Relaxed structures: LaBiO2Se

In LaBiO2Se, a fraction x of the La atoms was replaced by Y. Every composition used one cell of 10 atoms with 2 of these sites, and the atoms and the lattice relaxed.

LaYBi2O4Se2 (Amm2), relaxed in PBEsol:
{"group": "Amm2", "cell": {"a": 5.49, "b": 5.487, "c": 12.139}, "sites": [["Bi", "2a", 0, 0, 0.6948], ["Bi", "2b", 0.5, 0, 0.1927], ["La", "2b", 0.5, 0, 0.4841], ["O", "8f", 0.2459, 0.2459, 0.0963], ["Se", "2a", 0, 0, 0.3553], ["Se", "2b", 0.5, 0, 0.8535], ["Y", "2a", 0, 0, 0]]}

YBiO2Se (I4mm), relaxed in r2SCAN:
{"group": "I4mm", "cell": {"a": 3.843, "c": 12.193}, "sites": [["Bi", "2a", 0, 0, 0.6911], ["O", "4b", 0, 0.5, 0.0938], ["Se", "2a", 0, 0, 0.3605], ["Y", "2a", 0, 0, 0.9936]]}

YBiO2Se (I4mm), relaxed in PBEsol:
{"group": "I4mm", "cell": {"a": 3.822, "c": 12.005}, "sites": [["Bi", "2a", 0, 0, 0.6946], ["O", "4b", 0, 0.5, 0.0932], ["Se", "2a", 0, 0, 0.3575], ["Y", "2a", 0, 0, 0.9944]]}
